Relaxed structures from a DFT study of Pd on W's site in WSe2 (P63/mmc)

They can include metastable forms and reference structures, such as a clean host or a free molecule. Learned potentials proposed many of the starting structures, and made any amorphous part.

A periodic cell (PdSe36W17, charge +1, net moment 3 μB), relaxed in DD-RSH-CAM:
54
Lattice="9.9001 0 0 4.95 8.5737 0 0 0 13.1509" pbc="T T T"
Se 1.751 0.926 1.64
Se 4.953 0.917 1.589
Se 8.17 0.962 1.646
Se 3.304 3.829 1.633
Se 6.583 3.837 1.627
Se 4.958 6.719 1.642
Se 8.283 6.674 1.569
Se 11.534 6.666 1.595
Se 9.875 3.815 1.685
Pd 9.905 1.502 3.291
W 3.379 1.911 3.285
W 6.508 1.927 3.286
W 4.943 4.794 3.284
W 8.198 4.842 3.282
W 11.567 4.811 3.283
W 6.696 7.594 3.285
W 9.899 7.595 3.284
W 13.133 7.613 3.284
Se 1.756 0.922 4.936
Se 8.166 0.958 4.926
Se 3.303 3.829 4.935
Se 6.585 3.837 4.941
Se 9.877 3.806 4.872
Se 4.958 6.717 4.927
Se 4.952 0.915 4.981
Se 8.285 6.67 4.998
Se 11.534 6.663 4.972
Se 3.299 1.913 8.215
Se 6.599 1.913 8.215
Se 9.899 1.911 8.213
Se 4.948 4.772 8.214
Se 8.25 4.768 8.213
Se 11.547 4.768 8.212
Se 6.599 7.628 8.215
Se 9.9 7.628 8.216
Se 13.198 7.628 8.213
W 1.654 0.965 9.868
W 4.955 0.966 9.868
W 8.255 0.965 9.868
W 3.303 3.824 9.868
W 6.604 3.824 9.868
W 9.904 3.821 9.867
W 4.954 6.682 9.868
W 8.254 6.678 9.867
W 11.555 6.678 9.868
Se 3.299 1.913 11.521
Se 6.599 1.913 11.521
Se 9.899 1.911 11.522
Se 4.948 4.772 11.521
Se 8.251 4.768 11.522
Se 11.546 4.768 11.523
Se 6.6 7.628 11.521
Se 9.9 7.627 11.519
Se 13.198 7.629 11.522

A periodic cell (PdSe36W17, charge -1, net moment 1 μB), relaxed in HSE06:
54
Lattice="9.9001 0 0 4.95 8.5737 0 0 0 13.1509" pbc="T T T"
Se 1.745 0.853 1.516
Se 4.976 0.94 1.599
Se 3.295 3.801 1.643
Se 4.957 6.611 1.605
Se 8.293 6.665 1.586
Se 11.527 6.705 1.557
Se 8.304 0.881 1.748
Se 6.667 3.78 1.684
Se 9.957 3.876 1.719
W 3.329 1.859 3.228
W 6.61 7.541 3.213
W 6.559 1.825 3.312
W 4.965 4.737 3.28
W 8.302 4.879 3.321
W 11.612 4.904 3.303
W 13.167 7.463 3.3
W 9.902 7.633 3.279
Pd 9.394 2.224 3.44
Se 1.551 0.981 4.765
Se 4.893 0.947 4.948
Se 3.299 3.768 4.899
Se 6.632 3.798 4.928
Se 4.994 6.634 4.921
Se 8.174 0.828 4.972
Se 9.937 4.016 5.002
Se 11.518 6.715 5.033
Se 8.23 6.752 4.959
Se 3.304 1.897 8.211
Se 6.608 1.897 8.211
Se 9.911 1.898 8.209
Se 4.96 4.753 8.211
Se 8.258 4.759 8.213
Se 11.563 4.756 8.214
Se 6.607 7.618 8.211
Se 9.906 7.617 8.217
Se 13.212 7.613 8.214
W 1.663 0.95 9.868
W 4.961 0.955 9.865
W 8.266 0.952 9.863
W 3.315 3.805 9.866
W 6.614 3.807 9.864
W 9.914 3.808 9.862
W 4.967 6.663 9.864
W 8.259 6.668 9.866
W 11.564 6.667 9.864
Se 3.308 1.897 11.522
Se 6.612 1.896 11.517
Se 9.909 1.899 11.518
Se 4.963 4.752 11.518
Se 8.26 4.754 11.515
Se 11.56 4.755 11.515
Se 6.608 7.614 11.521
Se 9.909 7.616 11.515
Se 13.213 7.615 11.515

A periodic cell (PdSe36W17, charge -1, net moment 1 μB), relaxed in DD-RSH-CAM:
54
Lattice="9.9001 0 0 4.95 8.5737 0 0 0 13.1509" pbc="T T T"
Se 1.743 0.854 1.515
Se 4.974 0.94 1.597
Se 3.296 3.802 1.64
Se 4.957 6.614 1.604
Se 8.293 6.664 1.584
Se 11.526 6.705 1.554
Se 8.303 0.882 1.743
Se 6.666 3.782 1.679
Se 9.958 3.876 1.715
W 3.33 1.861 3.23
W 6.613 7.541 3.214
W 6.557 1.829 3.311
W 4.965 4.737 3.281
W 8.3 4.876 3.32
W 11.614 4.902 3.303
W 13.165 7.464 3.3
W 9.902 7.632 3.279
Pd 9.401 2.218 3.437
Se 1.558 0.978 4.776
Se 3.3 3.77 4.903
Se 6.631 3.798 4.931
Se 4.994 6.636 4.923
Se 8.176 0.83 4.973
Se 4.894 0.947 4.951
Se 9.937 4.013 5.002
Se 8.232 6.749 4.962
Se 11.517 6.714 5.036
Se 3.304 1.897 8.208
Se 6.607 1.897 8.209
Se 9.911 1.898 8.207
Se 4.96 4.753 8.209
Se 8.257 4.759 8.21
Se 11.562 4.756 8.211
Se 6.607 7.618 8.209
Se 9.905 7.618 8.215
Se 13.212 7.613 8.212
W 1.663 0.95 9.868
W 4.96 0.955 9.865
W 8.265 0.952 9.862
W 3.315 3.805 9.866
W 6.614 3.807 9.864
W 9.914 3.808 9.862
W 4.967 6.663 9.864
W 8.259 6.668 9.866
W 11.564 6.667 9.864
Se 3.307 1.897 11.525
Se 6.611 1.896 11.52
Se 9.909 1.899 11.52
Se 4.962 4.751 11.521
Se 8.259 4.754 11.517
Se 11.56 4.755 11.517
Se 6.608 7.614 11.524
Se 9.909 7.616 11.517
Se 13.212 7.615 11.517

A periodic cell (PdSe36W17, charge -1, atomic moments summing to 0.8 μB), relaxed in r2SCAN+rVV10:
54
Lattice="9.9001 0 0 4.95 8.5737 0 0 0 13.1509" pbc="T T T"
Se 1.743 0.858 1.502
Se 11.526 6.703 1.542
Se 4.979 0.942 1.586
Se 3.3 3.804 1.626
Se 4.957 6.617 1.595
Se 8.294 6.659 1.577
Se 8.304 0.878 1.731
Se 6.666 3.782 1.67
Se 9.963 3.867 1.706
W 3.333 1.867 3.225
W 6.615 7.548 3.21
W 6.558 1.827 3.312
W 4.965 4.74 3.28
W 8.304 4.87 3.321
W 11.621 4.903 3.302
W 13.161 7.46 3.3
W 9.904 7.633 3.277
Pd 9.393 2.216 3.449
Se 1.545 0.99 4.771
Se 3.302 3.772 4.913
Se 6.63 3.8 4.94
Se 4.994 6.64 4.931
Se 8.167 0.824 4.996
Se 4.891 0.949 4.959
Se 9.941 4.011 5.021
Se 8.231 6.748 4.967
Se 11.515 6.712 5.047
Se 3.304 1.897 8.199
Se 6.607 1.897 8.2
Se 9.911 1.898 8.197
Se 4.96 4.753 8.2
Se 8.257 4.759 8.202
Se 11.563 4.756 8.204
Se 6.607 7.618 8.199
Se 9.905 7.617 8.207
Se 13.212 7.612 8.204
W 1.663 0.95 9.868
W 4.96 0.955 9.865
W 8.265 0.952 9.862
W 3.315 3.805 9.866
W 6.614 3.806 9.864
W 9.914 3.808 9.862
W 4.967 6.663 9.865
W 8.258 6.668 9.866
W 11.564 6.667 9.865
Se 3.307 1.897 11.534
Se 6.612 1.896 11.529
Se 9.909 1.899 11.53
Se 4.963 4.751 11.53
Se 8.26 4.753 11.527
Se 11.56 4.755 11.527
Se 6.608 7.614 11.532
Se 9.909 7.616 11.526
Se 13.213 7.615 11.526

A periodic cell (PdSe36W17, charge +1, atomic moments summing to 0.9 μB), relaxed in r2SCAN+rVV10:
54
Lattice="9.9001 0 0 4.95 8.5737 0 0 0 13.1509" pbc="T T T"
Se 1.801 0.815 1.478
Se 5.023 0.946 1.594
Se 3.261 3.788 1.622
Se 4.944 6.616 1.591
Se 8.3 6.651 1.563
Se 11.543 6.697 1.599
Se 8.363 0.933 1.73
Se 6.64 3.791 1.661
Se 9.905 3.893 1.669
W 3.308 1.819 3.203
W 6.628 7.531 3.208
W 6.601 1.861 3.315
W 4.939 4.73 3.278
W 11.528 4.831 3.302
W 8.263 4.86 3.329
W 13.201 7.529 3.297
W 9.901 7.639 3.276
Pd 9.535 2.228 3.487
Se 1.579 0.945 4.79
Se 4.913 0.955 4.946
Se 3.26 3.75 4.899
Se 4.977 6.632 4.93
Se 8.206 0.875 5.01
Se 6.596 3.809 4.956
Se 8.235 6.747 4.98
Se 11.536 6.713 4.992
Se 9.888 4.043 5.067
Se 3.304 1.895 8.204
Se 6.605 1.896 8.202
Se 9.909 1.898 8.201
Se 4.954 4.752 8.204
Se 8.252 4.759 8.205
Se 11.56 4.757 8.206
Se 6.604 7.616 8.204
Se 9.905 7.615 8.207
Se 13.208 7.612 8.206
W 1.662 0.95 9.867
W 4.961 0.953 9.865
W 8.263 0.952 9.862
W 3.312 3.806 9.866
W 6.611 3.806 9.863
W 9.911 3.809 9.861
W 4.961 6.663 9.864
W 8.259 6.668 9.865
W 11.562 6.667 9.865
Se 3.307 1.896 11.527
Se 6.609 1.897 11.525
Se 9.906 1.9 11.524
Se 4.957 4.752 11.525
Se 8.256 4.754 11.522
Se 11.555 4.755 11.524
Se 6.604 7.611 11.524
Se 9.907 7.615 11.523
Se 13.207 7.616 11.524
